Relaxed structures: CsPbBr2I

A uniaxial stress strained CsPbBr2I along [110]. Positive strain is tensile. The atoms and the rest of the lattice relaxed, so that the only stress is the imposed one.

CsPbBr2I (P4/mmm), unstable to distortion according to a learned potential, relaxed in PBEsol (VASP):
{"group": "P4/mmm", "cell": {"a": 5.881, "c": 6.283}, "sites": [["Br", "2e", 0, 0.5, 0.5], ["Cs", "1a", 0, 0, 0], ["I", "1c", 0.5, 0.5, 0], ["Pb", "1d", 0.5, 0.5, 0.5]]}

CsPbBr2I (P4/mmm), -1.6% uniaxial strain along [110], relaxed in PBEsol (VASP):
{"group": "Cmmm", "cell": {"a": 8.184, "b": 8.409, "c": 6.286}, "sites": [["Br", "4f", 0.25, 0.25, 0.5], ["Cs", "2a", 0, 0, 0], ["I", "2b", 0, 0.5, 0], ["Pb", "2c", 0, 0.5, 0.5]]}

CsPbBr2I (P4/mmm), -0.8% uniaxial strain along [110], relaxed in PBEsol (VASP):
{"group": "Cmmm", "cell": {"a": 8.25, "b": 8.362, "c": 6.284}, "sites": [["Br", "4f", 0.25, 0.25, 0.5], ["Cs", "2a", 0, 0, 0], ["I", "2b", 0, 0.5, 0], ["Pb", "2c", 0, 0.5, 0.5]]}

CsPbBr2I (P4/mmm), +0.8% uniaxial strain along [110], relaxed in PBEsol (VASP):
{"group": "Cmmm", "cell": {"a": 8.271, "b": 8.383, "c": 6.281}, "sites": [["Br", "4f", 0.25, 0.25, 0.5], ["Cs", "2a", 0, 0, 0], ["I", "2b", 0, 0.5, 0], ["Pb", "2c", 0, 0.5, 0.5]]}

CsPbBr2I (P4/mmm), +1.6% uniaxial strain along [110], relaxed in PBEsol (VASP):
{"group": "Cmmm", "cell": {"a": 8.226, "b": 8.45, "c": 6.28}, "sites": [["Br", "4f", 0.25, 0.25, 0.5], ["Cs", "2a", 0, 0, 0], ["I", "2b", 0, 0.5, 0], ["Pb", "2c", 0, 0.5, 0.5]]}

CsPbBr2I (P4/mmm), +1.6% uniaxial strain along [110], other dimensions held, relaxed in PBEsol (VASP):
{"group": "Cmmm", "cell": {"a": 8.317, "b": 8.45, "c": 6.283}, "sites": [["Br", "4f", 0.25, 0.25, 0.5], ["Cs", "2a", 0, 0, 0], ["I", "2b", 0, 0.5, 0], ["Pb", "2c", 0, 0.5, 0.5]]}
